Mg5TiGa2 (C222)

Mg5TiGa2 was built from Ti3Al (I4/mmm) by replacing 83.3% of the Ti by Mg in an ordered pattern, then replacing Al by Ga.

The geometry is from r2SCAN (our DFT code, 500 eV cutoff) under symmetry constraints. Values from the hybrid HSE06 (our DFT code) and PBEsol (our DFT code) follow a separate relaxation.

Computing times, on virtual CPUs of a shared AMD EPYC server
Method | k-points | One run
r2SCAN (our DFT code) | 8×8×7 | 3.5 min on 1 CPU
PBEsol (our DFT code) | 8×8×7 | 3.4 min on 1 CPU
r2SCAN (our DFT code, second run) | 8×8×7 | 2.2 min on 1 CPU
HSE06 (our DFT code) | 7×7×6 | 2.1 min on 12 CPUs
PBEsol+DMFT (w2dynamics) | 8×8×6 | not given
One run is the wall time to compute the 8-atom cell from scratch, at fixed geometry with those k-points, plus any analysis of its bands, orbitals and charges, which differs between methods. DMFT's k-points and times are for primitive cells, which can have fewer atoms, and one run covers its bands and all the iterations of its loop.

r2SCAN tends to overstate a metal's moments. HSE06 tends to make a metal's bands too wide and its moments too large, so a GGA is often nearer to measurement. The density of states is a broadened average over interpolated bands, and can be 20% or more from the value at the Fermi level itself. Bulk Mg5TiGa2 was computed with parallel spins. At its relaxed geometry under PBEsol, the lower of two antiparallel starts ends within 15 meV per magnetic atom, so the true order is left open. That test may not hold for r2SCAN, which finds much larger moments.

{"space_group": "C222 (No. 21)", "abc_angstrom": [6.025, 8.528, 6.019], "angles": [90, 90, 90], "sites": [["Ga", "4k", 0.25, 0.25, 0.2695], ["Mg", "4k", 0.25, 0.25, 0.7481], ["Mg", "2a", 0, 0, 0], ["Mg", "2c", 0, 0.5, 0.5], ["Mg", "2b", 0, 0.5, 0], ["Ti", "2d", 0, 0, 0.5]]}

Formation energy (eV/atom): r2SCAN gives −0.048, HSE06 gives −0.047, PBEsol gives −0.032
Spin moment per atom (μB): r2SCAN gives 0.23, HSE06 gives 0.26, PBEsol gives 0.12
Volume per atom (Å³): r2SCAN gives 19.33, HSE06 gives 19.60, PBEsol gives 19.04
Density of states at E_F (states/eV per atom): r2SCAN gives 0.45, HSE06 gives 0.37, PBEsol gives 0.68

It has no band gap in r2SCAN, and the states at the Fermi level are mainly Ti d and Ga p. It has none in HSE06 either. OFR2 in the program VASP has no result, as it failed a test of convergence. Dynamical mean-field theory (PBEsol+DMFT in w2dynamics; U = 3.7 eV and J = 0.57 eV on Ti d) describes the paramagnet at 600 K. Such results depend on U and J. The paramagnet is a metal whose quasiparticles are damped, so its mass enhancement is rough. It has a mass enhancement of 1.4 and unscreened d moments of up to 0.9 μB.

At 0 K, r2SCAN finds no imaginary vibration at the zone centre, though PBEsol finds almost no stiffness against one strain.